Relaxed structures: Ag2SnSe3

Biaxial strain was applied to Ag2SnSe3 in the (001) plane. Positive strain is tensile. Indices refer to the conventional cell of the ordered crystal (Cmc21). On the hexagonal axes of the simpler crystal in which Ag and Sn aren't told apart, (001) is of the type {0001}. The atoms and the rest of the lattice relaxed, so that the only stress is the imposed one.

Ag2SnSe3 (Cmc21), relaxed in r2SCAN (VASP):
{"group": "Cmc2_1", "cell": {"a": 12.79, "b": 7.444, "c": 7.031}, "sites": [["Ag", "8b", 0.1634, 0.1571, 0.4992], ["Se", "4a", 0, 0.3377, 0.6482], ["Se", "8b", 0.1659, 0.1762, 0.1254], ["Sn", "4a", 0, 0.33, 0.0256]]}

Ag2SnSe3 (Cmc21), -1.5% biaxial strain in the (001) plane, relaxed in r2SCAN (VASP):
{"group": "Cmc2_1", "cell": {"a": 12.599, "b": 7.332, "c": 7.135}, "sites": [["Ag", "8b", 0.1615, 0.1585, 0.5074], ["Se", "4a", 0, 0.336, 0.3448], ["Se", "8b", 0.1675, 0.1746, 0.8725], ["Sn", "4a", 0, 0.3305, 0.9724]]}

Ag2SnSe3 (Cmc21), -1.5% biaxial strain in the (001) plane, relaxed in PBEsol (VASP):
{"group": "Cmc2_1", "cell": {"a": 12.465, "b": 7.228, "c": 7.076}, "sites": [["Ag", "8b", 0.1625, 0.1624, 0.4928], ["Se", "4a", 0, 0.3311, 0.6505], ["Se", "8b", 0.1698, 0.1693, 0.1301], ["Sn", "4a", 0, 0.3281, 0.0266]]}

Ag2SnSe3 (Cmc21), -3% biaxial strain in the (001) plane, relaxed in r2SCAN (VASP):
{"group": "Cmc2_1", "cell": {"a": 12.407, "b": 7.221, "c": 7.243}, "sites": [["Ag", "8b", 0.1594, 0.1583, 0.5143], ["Se", "4a", 0, 0.3331, 0.3375], ["Se", "8b", 0.1693, 0.174, 0.8704], ["Sn", "4a", 0, 0.3322, 0.9703]]}

Ag2SnSe3 (Cmc21), -3% biaxial strain in the (001) plane, relaxed in PBEsol (VASP):
{"group": "Cmc2_1", "cell": {"a": 12.275, "b": 7.118, "c": 7.185}, "sites": [["Ag", "8b", 0.1606, 0.1617, 0.486], ["Se", "4a", 0, 0.3281, 0.6581], ["Se", "8b", 0.1715, 0.1692, 0.1321], ["Sn", "4a", 0, 0.3301, 0.0286]]}

Ag2SnSe3 (Cmc21), -4.5% biaxial strain in the (001) plane, relaxed in r2SCAN (VASP):
{"group": "Cmc2_1", "cell": {"a": 12.215, "b": 7.109, "c": 7.356}, "sites": [["Ag", "8b", 0.1568, 0.1572, 0.4787], ["Se", "4a", 0, 0.3295, 0.6702], ["Se", "8b", 0.1713, 0.1739, 0.1315], ["Sn", "4a", 0, 0.3347, 0.0321]]}

Ag2SnSe3 (Cmc21), -4.5% biaxial strain in the (001) plane, relaxed in PBEsol (VASP):
{"group": "Cmc2_1", "cell": {"a": 12.086, "b": 7.008, "c": 7.298}, "sites": [["Ag", "8b", 0.1585, 0.1601, 0.4792], ["Se", "4a", 0, 0.3238, 0.666], ["Se", "8b", 0.1734, 0.1697, 0.1339], ["Sn", "4a", 0, 0.3335, 0.0309]]}

Ag2SnSe3 (Cmc21), -4.5% biaxial strain in the (001) plane, other dimensions held, relaxed in r2SCAN (VASP):
{"group": "Cmc2_1", "cell": {"a": 12.215, "b": 7.109, "c": 7.031}, "sites": [["Ag", "8b", 0.1509, 0.1265, 0.4831], ["Se", "4a", 0, 0.3208, 0.6607], ["Se", "8b", 0.1754, 0.1982, 0.1324], ["Sn", "4a", 0, 0.3409, 0.0311]]}

Ag2SnSe3 (Cmc21), -4.5% biaxial strain in the (001) plane, other dimensions held, relaxed in PBEsol (VASP):
{"group": "Cmc2_1", "cell": {"a": 12.086, "b": 7.008, "c": 6.971}, "sites": [["Ag", "8b", 0.1503, 0.1416, 0.483], ["Se", "4a", 0, 0.3258, 0.6605], ["Se", "8b", 0.1788, 0.1839, 0.1308], ["Sn", "4a", 0, 0.3295, 0.0348]]}
